Tetragonal Ag2CuGeS4 from first principles

This crystal was derived from Ag2CuSiS4 (I-4) by replacing Si by Ge.

Structure relaxed by r2SCAN in a DFT program. Relaxed separately: the hybrid HSE06 and PBEsol.

Computing times, on virtual CPUs of a shared AMD EPYC server
Method | k-points | One run
r2SCAN | 9×9×9 | 2.8 min on 1 CPU
PBEsol | 9×9×9 | 94 s on 1 CPU
r2SCAN+SOC | 9×9×9 | 2.1 min on 4 CPUs
HSE12s | 7×7×7 | 95 s on 8 CPUs
HSE06 | 7×7×7 | 82 s on 8 CPUs
One run is the wall time to compute the 8-atom cell from scratch, at fixed geometry with those k-points, plus any analysis of its bands, orbitals and charges, which differs between methods.

The formation energy's elemental references include the S8 molecule. The resistivity is only the part that phonons cause in a perfect, ordered crystal, by the Boltzmann equation with harmonic phonons and no thermal expansion. In tests, half of 74 compounds measured 1.1 to 2 times r2SCAN's value, or 1.2 to 2.1 times PBEsol's, in part from their defects. A quarter measured more, carbides often several times as much, and a few about a third less than was computed. The mean over directions is the inverse of the mean conductivity, and is near a polycrystal's value. HSE06 tends to make a metal's bands too wide and its moments too large, so a GGA is often nearer to measurement.

The crystal is tetragonal (I-4). Its primitive cell in POSCAR format:
Ag2CuGeS4
1.0
-2.8176 2.8176 5.2272
2.8176 -2.8176 5.2272
2.8176 2.8176 -5.2272
Ge S Cu Ag
1 4 1 2
Direct
0.75 0.25 0.5
0.4155 0.8793 0.0443
0.1207 0.1651 0.5362
0.8349 0.3711 0.9557
0.6289 0.5845 0.4638
0.5 0.5 0
0 0 0
0.25 0.75 0.5

At 0 K, r2SCAN finds no imaginary vibration in a supercell of 64 atoms.

Method | Formation energy (eV/atom) | Volume per atom (Å³) | Resistivity from phonons at 300 K (mean over directions), in μΩ cm | Bulk modulus (GPa)
r2SCAN | −0.317 | 20.75 | 103 | n/a
HSE06 | −0.260 | 21.00 | n/a | n/a
PBEsol | −0.251 | 20.13 | 79 | 76

It has no band gap in r2SCAN, and the states at the Fermi level are mainly S p and Cu d. It has none in HSE12s or HSE06 either.